Relaxed structures: MoRu6Co

A uniaxial stress strained MoRu6Co along [010]. Positive strain is tensile. Indices refer to the conventional cell of the ordered crystal (Cmm2). The atoms and the rest of the lattice relaxed, so that the only stress is the imposed one.

MoRu6Co (Cmm2), relaxed in PBEsol (Quantum ESPRESSO):
{"group": "Cmm2", "cell": {"a": 5.37, "b": 8.46, "c": 4.635}, "sites": [["Co", "2b", 0, 0.5, 0.1643], ["Mo", "2a", 0, 0, 0.1687], ["Ru", "4c", 0.25, 0.25, 0.3281], ["Ru", "4d", 0.2439, 0.5, 0.668], ["Ru", "4e", 0, 0.2513, 0.8374]]}

MoRu6Co (Cmm2), -1.6% uniaxial strain along [010], relaxed in r2SCAN (VASP):
{"group": "Cmm2", "cell": {"a": 5.431, "b": 8.37, "c": 4.685}, "sites": [["Co", "2b", 0, 0.5, 0.1641], ["Mo", "2a", 0, 0, 0.1688], ["Ru", "4c", 0.25, 0.25, 0.3268], ["Ru", "4d", 0.2435, 0.5, 0.6683], ["Ru", "4e", 0, 0.2514, 0.8384]]}

MoRu6Co (Cmm2), -1.6% uniaxial strain along [010], relaxed in PBEsol (Quantum ESPRESSO):
{"group": "Cmm2", "cell": {"a": 5.392, "b": 8.324, "c": 4.656}, "sites": [["Co", "2b", 0, 0.5, 0.1645], ["Mo", "2a", 0, 0, 0.1685], ["Ru", "4c", 0.25, 0.25, 0.3275], ["Ru", "4d", 0.2441, 0.5, 0.6679], ["Ru", "4e", 0, 0.2513, 0.8381]]}

MoRu6Co (Cmm2), -0.8% uniaxial strain along [010], relaxed in r2SCAN (VASP):
{"group": "Cmm2", "cell": {"a": 5.42, "b": 8.438, "c": 4.673}, "sites": [["Co", "2b", 0, 0.5, 0.1639], ["Mo", "2a", 0, 0, 0.1689], ["Ru", "4c", 0.25, 0.25, 0.3271], ["Ru", "4d", 0.2434, 0.5, 0.6684], ["Ru", "4e", 0, 0.2514, 0.838]]}

MoRu6Co (Cmm2), -0.8% uniaxial strain along [010], relaxed in PBEsol (Quantum ESPRESSO):
{"group": "Cmm2", "cell": {"a": 5.381, "b": 8.392, "c": 4.645}, "sites": [["Co", "2b", 0, 0.5, 0.1644], ["Mo", "2a", 0, 0, 0.1686], ["Ru", "4c", 0.25, 0.25, 0.3278], ["Ru", "4d", 0.244, 0.5, 0.668], ["Ru", "4e", 0, 0.2513, 0.8377]]}

MoRu6Co (Cmm2), +0.8% uniaxial strain along [010], relaxed in r2SCAN (VASP):
{"group": "Cmm2", "cell": {"a": 5.399, "b": 8.574, "c": 4.653}, "sites": [["Co", "2b", 0, 0.5, 0.1638], ["Mo", "2a", 0, 0, 0.1691], ["Ru", "4c", 0.25, 0.25, 0.3277], ["Ru", "4d", 0.2432, 0.5, 0.6685], ["Ru", "4e", 0, 0.2513, 0.8373]]}

MoRu6Co (Cmm2), +0.8% uniaxial strain along [010], relaxed in PBEsol (Quantum ESPRESSO):
{"group": "Cmm2", "cell": {"a": 5.36, "b": 8.527, "c": 4.625}, "sites": [["Co", "2b", 0, 0.5, 0.1642], ["Mo", "2a", 0, 0, 0.1687], ["Ru", "4c", 0.25, 0.25, 0.3284], ["Ru", "4d", 0.2438, 0.5, 0.6681], ["Ru", "4e", 0, 0.2512, 0.837]]}

MoRu6Co (Cmm2), +1.6% uniaxial strain along [010], relaxed in r2SCAN (VASP):
{"group": "Cmm2", "cell": {"a": 5.39, "b": 8.642, "c": 4.643}, "sites": [["Co", "2b", 0, 0.5, 0.1637], ["Mo", "2a", 0, 0, 0.1691], ["Ru", "4c", 0.25, 0.25, 0.328], ["Ru", "4d", 0.2431, 0.5, 0.6686], ["Ru", "4e", 0, 0.2513, 0.837]]}

MoRu6Co (Cmm2), +1.6% uniaxial strain along [010], relaxed in PBEsol (Quantum ESPRESSO):
{"group": "Cmm2", "cell": {"a": 5.351, "b": 8.595, "c": 4.616}, "sites": [["Co", "2b", 0, 0.5, 0.1642], ["Mo", "2a", 0, 0, 0.1687], ["Ru", "4c", 0.25, 0.25, 0.3287], ["Ru", "4d", 0.2438, 0.5, 0.6681], ["Ru", "4e", 0, 0.2512, 0.8367]]}

MoRu6Co (Cmm2), +1.6% uniaxial strain along [010], other dimensions held, relaxed in r2SCAN (VASP):
{"group": "Cmm2", "cell": {"a": 5.409, "b": 8.642, "c": 4.662}, "sites": [["Co", "2b", 0, 0.5, 0.1636], ["Mo", "2a", 0, 0, 0.1691], ["Ru", "4c", 0.25, 0.25, 0.3278], ["Ru", "4d", 0.2431, 0.5, 0.6686], ["Ru", "4e", 0, 0.2513, 0.8373]]}

MoRu6Co (Cmm2), +1.6% uniaxial strain along [010], other dimensions held, relaxed in PBEsol (Quantum ESPRESSO):
{"group": "Cmm2", "cell": {"a": 5.37, "b": 8.595, "c": 4.635}, "sites": [["Co", "2b", 0, 0.5, 0.1641], ["Mo", "2a", 0, 0, 0.1687], ["Ru", "4c", 0.25, 0.25, 0.3285], ["Ru", "4d", 0.2438, 0.5, 0.6681], ["Ru", "4e", 0, 0.2512, 0.8369]]}
